Orthorhombic TaW3 from first principles

The starting structure is a calculated one from the Alexandria database (agm003263354).

How was it computed?
r2SCAN: meta-GGA DFT, gave the structure
HSE06: hybrid DFT, relaxed for itself

Computing times, on virtual CPUs of a shared AMD EPYC server
Method | k-points | One run
r2SCAN | 8×8×9 | 73 s on 1 CPU
r2SCAN+SOC | 8×8×9 | 1.8 min on 2 CPUs
HISS | 7×7×7 | 50 s on 8 CPUs
HSE06 | 7×7×7 | 43 s on 8 CPUs
One run is the wall time to compute the 8-atom cell from scratch, at fixed geometry with those k-points, plus any analysis of its bands, orbitals and charges, which differs between methods.

The resistivity is only the part that phonons cause in a perfect, ordered crystal, by the Boltzmann equation with harmonic phonons and no thermal expansion. In tests, half of 74 compounds measured 1.1 to 2 times r2SCAN's value, or 1.2 to 2.1 times PBEsol's, in part from their defects. A quarter measured more, carbides often several times as much, and a few about a third less than was computed. Spin-orbit coupling is left out, and can matter with Ta or W: in tests with Ta, W, Re, Ir and Pt, leaving it out put the resistivity 4 to 36% low. The mean over directions is the inverse of the mean conductivity, and is near a polycrystal's value. HSE06 tends to make a metal's bands too wide and its moments too large, so a GGA is often nearer to measurement.

What does the calculation predict?
Formation energy (eV/atom): r2SCAN gives −0.087, HSE06 gives −0.093
Volume per atom (Å³): r2SCAN gives 16.32, HSE06 gives 16.24
Resistivity from phonons at 300 K (mean over directions), in μΩ cm: r2SCAN gives 4.5

It has no band gap in r2SCAN, and the states at the Fermi level are mainly W d. It has none in HISS or HSE06 either.

What is known of its stability?
At 0 K, r2SCAN finds no imaginary vibration in a supercell of 96 atoms.

Where are the atoms?
The crystal is orthorhombic (Cmcm). Its primitive cell in fractional coordinates:
a, b, c = 5.539, 5.539, 4.515 Å; α, β, γ = 90°, 90°, 109.48°
Ta 0.8758 0.1242 0.75
Ta 0.1242 0.8758 0.25
W 0.3742 0.6258 0.75
W 0.6258 0.3742 0.25
W 0.8726 0.6223 0.75
W 0.1274 0.3777 0.25
W 0.6223 0.8726 0.25
W 0.3777 0.1274 0.75